Relaxed structures: Ti4GaAlC2

One point defect at a time was put into Ti4GaAlC2: Ti-on-Al antisite; Ga vacancy. The perfect cell has 32 atoms. Its lattice was held, and the atoms relaxed.

A neutral Ti-on-Al antisite in Ti4GaAlC2 (P-6m2), 32-atom cell, relaxed in PBEsol (GPAW):
{"group": "P-6m2", "cell": {"a": 6.088, "c": 13.472}, "sites": [["Al", "3k", 0.3362, 0.1681, 0.5], ["C", "2i", "2/3", "1/3", 0.2459], ["C", "6n", 0.1668, 0.3336, 0.2454], ["Ga", "1a", 0, 0, 0], ["Ga", "3j", 0.0003, 0.5001, 0], ["Ti", "1d", "1/3", "2/3", 0.5], ["Ti", "2g", 0, 0, 0.334], ["Ti", "2h", "1/3", "2/3", 0.1609], ["Ti", "6n", 0.0006, 0.5003, 0.3308], ["Ti", "6n", 0.3327, 0.1664, 0.1621]]}

A neutral Ga vacancy in Ti4GaAlC2 (P-6m2), 32-atom cell, relaxed in PBEsol (GPAW):
{"group": "P-6m2", "cell": {"a": 6.088, "c": 13.472}, "sites": [["Al", "1d", "1/3", "2/3", 0.5], ["Al", "3k", 0.333, 0.1665, 0.5], ["C", "2i", "2/3", "1/3", 0.2462], ["C", "6n", 0.1666, 0.3331, 0.2446], ["Ga", "3j", 0.5005, 0.0011, 0], ["Ti", "2g", 0, 0, 0.3296], ["Ti", "2h", "1/3", "2/3", 0.1606], ["Ti", "6n", 0.0015, 0.5007, 0.3305], ["Ti", "6n", 0.3384, 0.1692, 0.1617]]}
